Relaxed structures: Zr3C2S

In Zr3C2S, one C atom in 16 was replaced by N or Si. All runs used one cell of 48 atoms, in which the atoms and the lattice relaxed.

Zr3C2S (P63/mmc), relaxed in PBEsol:
{"group": "P6_3/mmc", "cell": {"a": 3.376, "c": 17.385}, "sites": [["C", "4f", "1/3", "2/3", 0.079], ["S", "2b", 0, 0, 0.25], ["Zr", "2a", 0, 0, 0], ["Zr", "4f", "1/3", "2/3", 0.645]]}

Zr3C2S (P63/mmc), relaxed in r2SCAN+SOC:
{"group": "P6_3/mmc", "cell": {"a": 3.412, "c": 17.54}, "sites": [["C", "4f", "1/3", "2/3", 0.5796], ["S", "2b", 0, 0, 0.25], ["Zr", "2a", 0, 0, 0], ["Zr", "4f", "1/3", "2/3", 0.1444]]}

Zr3C2S (P63/mmc), relaxed in HSE06:
{"group": "P6_3/mmc", "cell": {"a": 3.394, "c": 17.458}, "sites": [["C", "4f", "1/3", "2/3", 0.5795], ["S", "2b", 0, 0, 0.25], ["Zr", "2a", 0, 0, 0], ["Zr", "4f", "1/3", "2/3", 0.1443]]}

Zr3C2S (P63/mmc), relaxed in HISS:
{"group": "P6_3/mmc", "cell": {"a": 3.391, "c": 17.433}, "sites": [["C", "4f", "1/3", "2/3", 0.0798], ["S", "2b", 0, 0, 0.25], ["Zr", "2a", 0, 0, 0], ["Zr", "4f", "1/3", "2/3", 0.6441]]}

N substituting for C in Zr3C2S (P63/mmc), 1 in 16, relaxed in r2SCAN:
{"group": "P3m1", "cell": {"a": 6.816, "c": 17.529}, "sites": [["C", "1a", 0, 0, 0.9203], ["C", "1c", "2/3", "1/3", 0.0796], ["C", "1c", "2/3", "1/3", 0.4213], ["C", "3d", 0.0002, 0.5001, 0.5793], ["C", "3d", 0.1663, 0.3326, 0.421], ["C", "3d", 0.1667, 0.3334, 0.0796], ["C", "3d", 0.5, 0.0001, 0.9202], ["N", "1a", 0, 0, 0.5803], ["S", "1b", "1/3", "2/3", 0.2505], ["S", "1b", "1/3", "2/3", 0.7482], ["S", "3d", 0.3325, 0.1662, 0.7494], ["S", "3d", 0.3333, 0.1666, 0.2503], ["Zr", "1a", 0, 0, 0.1445], ["Zr", "1a", 0, 0, 0.356], ["Zr", "1b", "1/3", "2/3", 0.5002], ["Zr", "1b", "1/3", "2/3", 0.9998], ["Zr", "1c", "2/3", "1/3", 0.6446], ["Zr", "1c", "2/3", "1/3", 0.8554], ["Zr", "3d", 0.0002, 0.5001, 0.1445], ["Zr", "3d", 0.1665, 0.3331, 0.8553], ["Zr", "3d", 0.167, 0.334, 0.6434], ["Zr", "3d", 0.3333, 0.1666, 0.9999], ["Zr", "3d", 0.3347, 0.1673, 0.5004], ["Zr", "3d", 0.5004, 0.0008, 0.3564]]}

N substituting for C in Zr3C2S (P63/mmc), 1 in 16, relaxed in PBEsol:
{"group": "P3m1", "cell": {"a": 6.744, "c": 17.377}, "sites": [["C", "1a", 0, 0, 0.921], ["C", "1c", "2/3", "1/3", 0.079], ["C", "1c", "2/3", "1/3", 0.4219], ["C", "3d", 0.0002, 0.5001, 0.5787], ["C", "3d", 0.1664, 0.3328, 0.4215], ["C", "3d", 0.1667, 0.3334, 0.079], ["C", "3d", 0.5, 0.0001, 0.9209], ["N", "1a", 0, 0, 0.579], ["S", "1b", "1/3", "2/3", 0.2505], ["S", "1b", "1/3", "2/3", 0.7483], ["S", "3d", 0.3327, 0.1663, 0.7494], ["S", "3d", 0.3333, 0.1666, 0.2503], ["Zr", "1a", 0, 0, 0.1452], ["Zr", "1a", 0, 0, 0.3553], ["Zr", "1b", "1/3", "2/3", 0.5002], ["Zr", "1b", "1/3", "2/3", 0.9998], ["Zr", "1c", "2/3", "1/3", 0.6451], ["Zr", "1c", "2/3", "1/3", 0.8548], ["Zr", "3d", 0.0001, 0.5001, 0.1451], ["Zr", "3d", 0.1665, 0.333, 0.6441], ["Zr", "3d", 0.1666, 0.3332, 0.8547], ["Zr", "3d", 0.3333, 0.1666, 0.9999], ["Zr", "3d", 0.3335, 0.1667, 0.5005], ["Zr", "3d", 0.5004, 0.0007, 0.3558]]}

N substituting for C in Zr3C2S (P63/mmc), 1 in 16, relaxed in r2SCAN+SOC:
{"group": "P3m1", "cell": {"a": 6.816, "c": 17.524}, "sites": [["C", "1a", 0, 0, 0.9203], ["C", "1c", "2/3", "1/3", 0.0796], ["C", "1c", "2/3", "1/3", 0.4213], ["C", "3d", 0.0002, 0.5001, 0.5793], ["C", "3d", 0.1663, 0.3326, 0.421], ["C", "3d", 0.1667, 0.3334, 0.0796], ["C", "3d", 0.5, 0.0001, 0.9202], ["N", "1a", 0, 0, 0.5803], ["S", "1b", "1/3", "2/3", 0.2505], ["S", "1b", "1/3", "2/3", 0.7482], ["S", "3d", 0.3325, 0.1663, 0.7494], ["S", "3d", 0.3333, 0.1666, 0.2504], ["Zr", "1a", 0, 0, 0.1446], ["Zr", "1a", 0, 0, 0.356], ["Zr", "1b", "1/3", "2/3", 0.5002], ["Zr", "1b", "1/3", "2/3", 0.9998], ["Zr", "1c", "2/3", "1/3", 0.6446], ["Zr", "1c", "2/3", "1/3", 0.8554], ["Zr", "3d", 0.0002, 0.5001, 0.1445], ["Zr", "3d", 0.1665, 0.3331, 0.8553], ["Zr", "3d", 0.167, 0.334, 0.6434], ["Zr", "3d", 0.3333, 0.1666, 0.9999], ["Zr", "3d", 0.3347, 0.1673, 0.5004], ["Zr", "3d", 0.5004, 0.0008, 0.3564]]}

N substituting for C in Zr3C2S (P63/mmc), 1 in 16, relaxed in HSE06:
{"group": "P3m1", "cell": {"a": 6.779, "c": 17.445}, "sites": [["C", "1a", 0, 0, 0.9204], ["C", "1c", "2/3", "1/3", 0.0795], ["C", "1c", "2/3", "1/3", 0.4213], ["C", "3d", 0.0003, 0.5001, 0.5791], ["C", "3d", 0.1663, 0.3327, 0.4211], ["C", "3d", 0.1667, 0.3334, 0.0795], ["C", "3d", 0.5, 0.0001, 0.9204], ["N", "1a", 0, 0, 0.5801], ["S", "1b", "1/3", "2/3", 0.2505], ["S", "1b", "1/3", "2/3", 0.7483], ["S", "3d", 0.3325, 0.1663, 0.7494], ["S", "3d", 0.3332, 0.1666, 0.2503], ["Zr", "1a", 0, 0, 0.1444], ["Zr", "1a", 0, 0, 0.3561], ["Zr", "1b", "1/3", "2/3", 0.5002], ["Zr", "1b", "1/3", "2/3", 0.9997], ["Zr", "1c", "2/3", "1/3", 0.6445], ["Zr", "1c", "2/3", "1/3", 0.8555], ["Zr", "3d", 0.0002, 0.5001, 0.1444], ["Zr", "3d", 0.1665, 0.3331, 0.8554], ["Zr", "3d", 0.167, 0.334, 0.6434], ["Zr", "3d", 0.3332, 0.1666, 0.9999], ["Zr", "3d", 0.3346, 0.1673, 0.5005], ["Zr", "3d", 0.5005, 0.0009, 0.3565]]}

N substituting for C in Zr3C2S (P63/mmc), 1 in 16, relaxed in HISS:
{"group": "P3m1", "cell": {"a": 6.773, "c": 17.419}, "sites": [["C", "1a", 0, 0, 0.9201], ["C", "1c", "2/3", "1/3", 0.0798], ["C", "1c", "2/3", "1/3", 0.421], ["C", "3d", 0.0003, 0.5001, 0.5794], ["C", "3d", 0.1663, 0.3325, 0.4208], ["C", "3d", 0.1667, 0.3333, 0.0798], ["C", "3d", 0.5001, 0.0001, 0.9201], ["N", "1a", 0, 0, 0.5806], ["S", "1b", "1/3", "2/3", 0.2505], ["S", "1b", "1/3", "2/3", 0.7483], ["S", "3d", 0.3324, 0.1662, 0.7493], ["S", "3d", 0.3332, 0.1666, 0.2503], ["Zr", "1a", 0, 0, 0.1442], ["Zr", "1a", 0, 0, 0.3564], ["Zr", "1b", "1/3", "2/3", 0.5002], ["Zr", "1b", "1/3", "2/3", 0.9997], ["Zr", "1c", "2/3", "1/3", 0.6443], ["Zr", "1c", "2/3", "1/3", 0.8557], ["Zr", "3d", 0.0002, 0.5001, 0.1441], ["Zr", "3d", 0.1665, 0.333, 0.8556], ["Zr", "3d", 0.1673, 0.3346, 0.6432], ["Zr", "3d", 0.3332, 0.1666, 0.9999], ["Zr", "3d", 0.3351, 0.1676, 0.5005], ["Zr", "3d", 0.5005, 0.001, 0.3567]]}

Si substituting for C in Zr3C2S (P63/mmc), 1 in 16, relaxed in r2SCAN:
{"group": "P3m1", "cell": {"a": 6.879, "c": 17.605}, "sites": [["C", "1a", 0, 0, 0.9218], ["C", "1c", "2/3", "1/3", 0.08], ["C", "1c", "2/3", "1/3", 0.4163], ["C", "3d", 0.0001, 0.5001, 0.9217], ["C", "3d", 0.1668, 0.3335, 0.08], ["C", "3d", 0.1683, 0.3366, 0.4176], ["C", "3d", 0.501, 0.002, 0.5791], ["S", "1b", "1/3", "2/3", 0.2485], ["S", "1b", "1/3", "2/3", 0.7566], ["S", "3d", 0.3322, 0.1661, 0.2489], ["S", "3d", 0.3354, 0.1677, 0.752], ["Si", "1a", 0, 0, 0.5776], ["Zr", "1a", 0, 0, 0.1439], ["Zr", "1a", 0, 0, 0.3558], ["Zr", "1b", "1/3", "2/3", 0.0009], ["Zr", "1b", "1/3", "2/3", 0.4978], ["Zr", "1c", "2/3", "1/3", 0.6441], ["Zr", "1c", "2/3", "1/3", 0.8571], ["Zr", "3d", 0.0024, 0.5012, 0.3528], ["Zr", "3d", 0.1661, 0.3322, 0.8577], ["Zr", "3d", 0.1793, 0.3586, 0.649], ["Zr", "3d", 0.3337, 0.1669, 0.0008], ["Zr", "3d", 0.351, 0.1755, 0.4961], ["Zr", "3d", 0.5003, 0.0005, 0.1439]]}

Si substituting for C in Zr3C2S (P63/mmc), 1 in 16, relaxed in PBEsol:
{"group": "P3m1", "cell": {"a": 6.808, "c": 17.435}, "sites": [["C", "1a", 0, 0, 0.9224], ["C", "1c", "2/3", "1/3", 0.0794], ["C", "1c", "2/3", "1/3", 0.4166], ["C", "3d", 0.0001, 0.5, 0.9223], ["C", "3d", 0.1668, 0.3335, 0.0794], ["C", "3d", 0.168, 0.336, 0.4185], ["C", "3d", 0.5006, 0.0013, 0.5786], ["S", "1b", "1/3", "2/3", 0.2484], ["S", "1b", "1/3", "2/3", 0.7565], ["S", "3d", 0.3322, 0.1661, 0.2489], ["S", "3d", 0.3351, 0.1676, 0.7518], ["Si", "1a", 0, 0, 0.5773], ["Zr", "1a", 0, 0, 0.1445], ["Zr", "1a", 0, 0, 0.3551], ["Zr", "1b", "1/3", "2/3", 0.0009], ["Zr", "1b", "1/3", "2/3", 0.4981], ["Zr", "1c", "2/3", "1/3", 0.6449], ["Zr", "1c", "2/3", "1/3", 0.8566], ["Zr", "3d", 0.0027, 0.5013, 0.3521], ["Zr", "3d", 0.166, 0.3321, 0.8571], ["Zr", "3d", 0.179, 0.358, 0.6499], ["Zr", "3d", 0.3337, 0.1668, 0.0008], ["Zr", "3d", 0.3517, 0.1758, 0.4958], ["Zr", "3d", 0.5003, 0.0005, 0.1445]]}

Si substituting for C in Zr3C2S (P63/mmc), 1 in 16, relaxed in r2SCAN+SOC:
{"group": "P3m1", "cell": {"a": 6.879, "c": 17.597}, "sites": [["C", "1a", 0, 0, 0.9218], ["C", "1c", "2/3", "1/3", 0.08], ["C", "1c", "2/3", "1/3", 0.4163], ["C", "3d", 0.0001, 0.5001, 0.9217], ["C", "3d", 0.1668, 0.3335, 0.08], ["C", "3d", 0.1683, 0.3366, 0.4176], ["C", "3d", 0.501, 0.002, 0.5792], ["S", "1b", "1/3", "2/3", 0.2486], ["S", "1b", "1/3", "2/3", 0.7565], ["S", "3d", 0.3322, 0.1661, 0.2489], ["S", "3d", 0.3354, 0.1677, 0.752], ["Si", "1a", 0, 0, 0.5776], ["Zr", "1a", 0, 0, 0.1439], ["Zr", "1a", 0, 0, 0.3558], ["Zr", "1b", "1/3", "2/3", 0.0009], ["Zr", "1b", "1/3", "2/3", 0.4978], ["Zr", "1c", "2/3", "1/3", 0.6442], ["Zr", "1c", "2/3", "1/3", 0.8571], ["Zr", "3d", 0.0024, 0.5012, 0.3529], ["Zr", "3d", 0.1661, 0.3322, 0.8577], ["Zr", "3d", 0.1793, 0.3586, 0.649], ["Zr", "3d", 0.3337, 0.1669, 0.0008], ["Zr", "3d", 0.3511, 0.1755, 0.4961], ["Zr", "3d", 0.5003, 0.0005, 0.1439]]}

Si substituting for C in Zr3C2S (P63/mmc), 1 in 16, relaxed in HSE06:
{"group": "P3m1", "cell": {"a": 6.843, "c": 17.515}, "sites": [["C", "1a", 0, 0, 0.9219], ["C", "1c", "2/3", "1/3", 0.0799], ["C", "1c", "2/3", "1/3", 0.4163], ["C", "3d", 0.0001, 0.5001, 0.9218], ["C", "3d", 0.1668, 0.3336, 0.08], ["C", "3d", 0.1682, 0.3365, 0.4178], ["C", "3d", 0.501, 0.002, 0.579], ["S", "1b", "1/3", "2/3", 0.2486], ["S", "1b", "1/3", "2/3", 0.7564], ["S", "3d", 0.3322, 0.1661, 0.249], ["S", "3d", 0.3353, 0.1677, 0.752], ["Si", "1a", 0, 0, 0.5774], ["Zr", "1a", 0, 0, 0.1439], ["Zr", "1a", 0, 0, 0.356], ["Zr", "1b", "1/3", "2/3", 0.001], ["Zr", "1b", "1/3", "2/3", 0.4978], ["Zr", "1c", "2/3", "1/3", 0.6441], ["Zr", "1c", "2/3", "1/3", 0.8572], ["Zr", "3d", 0.0025, 0.5012, 0.353], ["Zr", "3d", 0.1661, 0.3322, 0.8578], ["Zr", "3d", 0.1794, 0.3588, 0.6489], ["Zr", "3d", 0.3337, 0.1669, 0.0008], ["Zr", "3d", 0.3514, 0.1757, 0.496], ["Zr", "3d", 0.5003, 0.0006, 0.1438]]}

Si substituting for C in Zr3C2S (P63/mmc), 1 in 16, relaxed in HISS:
{"group": "P3m1", "cell": {"a": 6.836, "c": 17.494}, "sites": [["C", "1a", 0, 0, 0.9216], ["C", "1c", "2/3", "1/3", 0.0802], ["C", "1c", "2/3", "1/3", 0.4161], ["C", "3d", 0.0001, 0.5001, 0.9216], ["C", "3d", 0.1668, 0.3336, 0.0802], ["C", "3d", 0.1684, 0.3367, 0.4175], ["C", "3d", 0.5012, 0.0024, 0.5792], ["S", "1b", "1/3", "2/3", 0.2486], ["S", "1b", "1/3", "2/3", 0.7566], ["S", "3d", 0.3321, 0.166, 0.2489], ["S", "3d", 0.3354, 0.1677, 0.752], ["Si", "1a", 0, 0, 0.5776], ["Zr", "1a", 0, 0, 0.1436], ["Zr", "1a", 0, 0, 0.3563], ["Zr", "1b", "1/3", "2/3", 0.001], ["Zr", "1b", "1/3", "2/3", 0.4978], ["Zr", "1c", "2/3", "1/3", 0.6437], ["Zr", "1c", "2/3", "1/3", 0.8573], ["Zr", "3d", 0.0024, 0.5012, 0.3532], ["Zr", "3d", 0.1661, 0.3322, 0.858], ["Zr", "3d", 0.1796, 0.3592, 0.6486], ["Zr", "3d", 0.3338, 0.1669, 0.0008], ["Zr", "3d", 0.3512, 0.1756, 0.4961], ["Zr", "3d", 0.5003, 0.0006, 0.1436]]}
